Relaxed structures: W3GeSi5

One point defect at a time was put into W3GeSi5: Ge-on-Si antisite (next to 5 Si and 5 W); W vacancy (next to 1 Ge and 9 Si); Ge-on-W antisite (next to 3 Ge and 7 Si). The perfect cell has 27 atoms. Its lattice was held, and the atoms relaxed.

W3GeSi5 (Fmm2), relaxed in r2SCAN+D3(BJ):
{"group": "Fmm2", "cell": {"a": 4.548, "b": 13.64, "c": 7.832}, "sites": [["Ge", "4a", 0, 0, 0.9994], ["Si", "4a", 0, 0, 0.3311], ["Si", "8c", 0, 0.1664, 0.5024], ["Si", "8c", 0, 0.1688, 0.8311], ["W", "4a", 0, 0, 0.6659], ["W", "8c", 0, 0.1677, 0.1684]]}

A neutral Ge-on-Si antisite (next to 5 Si and 5 W) in W3GeSi5 (Fmm2), 27-atom cell, relaxed in r2SCAN:
27
Lattice="0 0 -7.8632 -6.8565 0 -3.9316 0 6.8542 -3.9316" pbc="T T T"
Ge -4.573 6.852 -11.794
Ge 0 6.852 -11.791
Si -4.569 0.002 -10.467
Si -2.288 2.312 -10.467
Si -4.546 4.54 -10.454
W -2.286 0 -9.17
W -4.57 2.298 -9.189
W -2.298 4.555 -9.197
Si -2.284 2.281 -7.887
Si -4.573 4.574 -7.883
Ge 0 4.575 -7.867
Ge -2.284 6.852 -7.863
Si -2.287 0.002 -6.536
Si -4.569 2.312 -6.536
Si 0 2.289 -6.52
Si -2.311 4.54 -6.523
W -2.287 2.298 -5.258
W -4.558 4.555 -5.265
W -4.571 0 -5.238
W 0 0.016 -5.245
W 0 4.553 -5.231
Si -4.572 2.281 -3.955
Si 0 2.282 -3.951
Si -2.283 4.574 -3.951
Si 0 0.028 -2.591
Si 0 4.537 -2.619
W 0 2.286 -1.334

A neutral Ge-on-Si antisite (next to 5 Si and 5 W) in W3GeSi5 (Fmm2), 27-atom cell, relaxed in PBEsol:
27
Lattice="0 0 -7.8746 -6.8327 0 -3.9373 0 6.8326 -3.9373" pbc="T T T"
Ge -4.557 6.831 -11.81
Ge 0 6.83 -11.806
Si -4.553 0.002 -10.484
Si -2.28 2.303 -10.486
Si -4.532 4.528 -10.473
W -2.278 0 -9.183
W -4.554 2.29 -9.203
W -2.29 4.541 -9.21
Si -2.276 2.274 -7.895
Si -4.557 4.56 -7.892
Ge 0 4.561 -7.876
Ge -2.276 6.831 -7.872
Si -2.28 0.002 -6.547
Si -4.553 2.303 -6.549
Si 0 2.282 -6.534
Si -2.301 4.528 -6.536
W 0 0.015 -5.252
W -2.279 2.29 -5.266
W -4.543 4.541 -5.273
W -4.555 0 -5.246
W 0 4.54 -5.238
Si -4.557 2.274 -3.958
Si 0 2.275 -3.954
Si -2.276 4.56 -3.954
Si 0 0.026 -2.597
Si 0 4.525 -2.624
W 0 2.279 -1.336

A neutral W vacancy (next to 1 Ge and 9 Si) in W3GeSi5 (Fmm2), 27-atom cell, relaxed in r2SCAN:
26
Lattice="0 0 -7.8632 -6.8565 0 -3.9316 0 6.8542 -3.9316" pbc="T T T"
Si -4.587 6.85 -14.414
Si -4.585 2.287 -11.801
Ge -4.575 6.851 -11.784
Si -2.278 2.324 -10.478
Si -2.269 6.85 -10.483
Si -4.606 4.549 -10.422
Si 0 4.537 -10.435
W -2.294 0.005 -9.172
W -4.568 2.298 -9.184
W 0 2.31 -9.182
W -2.267 4.556 -9.186
W 0 6.839 -9.172
Si -2.271 2.287 -7.87
Si -4.561 4.571 -7.904
Si 0 4.578 -7.9
Ge -2.282 6.851 -7.853
Si -4.579 2.324 -6.547
Si 0 2.336 -6.5
Si -2.25 4.549 -6.491
W -2.289 2.298 -5.252
W -4.59 4.556 -5.255
W -4.562 0.005 -5.241
Si 0 2.304 -3.983
Si -2.295 4.571 -3.973
Ge 0 6.761 -3.982
Si 0 0.013 -2.585

A neutral Ge-on-W antisite (next to 3 Ge and 7 Si) in W3GeSi5 (Fmm2), 27-atom cell, relaxed in r2SCAN:
{"group": "Fmm2", "cell": {"a": 13.708, "b": 13.713, "c": 7.863}, "sites": [["Ge", "4a", 0, 0, 0.6575], ["Ge", "4a", 0, 0, 0.9968], ["Ge", "8c", 0, 0.1712, 0.4992], ["Si", "4a", 0, 0, 0.3237], ["Si", "8c", 0, 0.1717, 0.8324], ["Si", "8d", 0.1724, 0, 0.5024], ["Si", "8d", 0.1738, 0, 0.8332], ["Si", "16e", 0.166, 0.1665, 0.002], ["Si", "16e", 0.1685, 0.1665, 0.3332], ["W", "8c", 0, 0.1657, 0.1663], ["W", "8d", 0.1664, 0, 0.169], ["W", "16e", 0.1689, 0.1677, 0.6691]]}

A neutral Ge-on-W antisite (next to 3 Ge and 7 Si) in W3GeSi5 (Fmm2), 27-atom cell, relaxed in PBEsol:
{"group": "Fmm2", "cell": {"a": 13.665, "b": 13.665, "c": 7.875}, "sites": [["Ge", "4a", 0, 0, 0.6597], ["Ge", "4a", 0, 0, 0.9976], ["Ge", "8c", 0, 0.1705, 0.4987], ["Si", "4a", 0, 0, 0.3242], ["Si", "8c", 0, 0.1714, 0.8327], ["Si", "8d", 0.1719, 0, 0.5017], ["Si", "8d", 0.1733, 0, 0.8337], ["Si", "16e", 0.1659, 0.1665, 0.0016], ["Si", "16e", 0.1683, 0.1665, 0.3332], ["W", "8c", 0, 0.1659, 0.1661], ["W", "8d", 0.1666, 0, 0.169], ["W", "16e", 0.1689, 0.1677, 0.6689]]}

A neutral Ge-on-W antisite (next to 3 Ge and 7 Si) in W3GeSi5 (Fmm2), 27-atom cell, relaxed in r2SCAN+D3(BJ):
{"group": "Fmm2", "cell": {"a": 13.64, "b": 13.643, "c": 7.832}, "sites": [["Ge", "4a", 0, 0, 0.6578], ["Ge", "4a", 0, 0, 0.9964], ["Ge", "8c", 0, 0.171, 0.499], ["Si", "4a", 0, 0, 0.3246], ["Si", "8c", 0, 0.1714, 0.8326], ["Si", "8d", 0.1721, 0, 0.502], ["Si", "8d", 0.1735, 0, 0.8334], ["Si", "16e", 0.166, 0.1665, 0.0018], ["Si", "16e", 0.1685, 0.1665, 0.3334], ["W", "8c", 0, 0.1657, 0.1664], ["W", "8d", 0.1664, 0, 0.1689], ["W", "16e", 0.1688, 0.1677, 0.669]]}
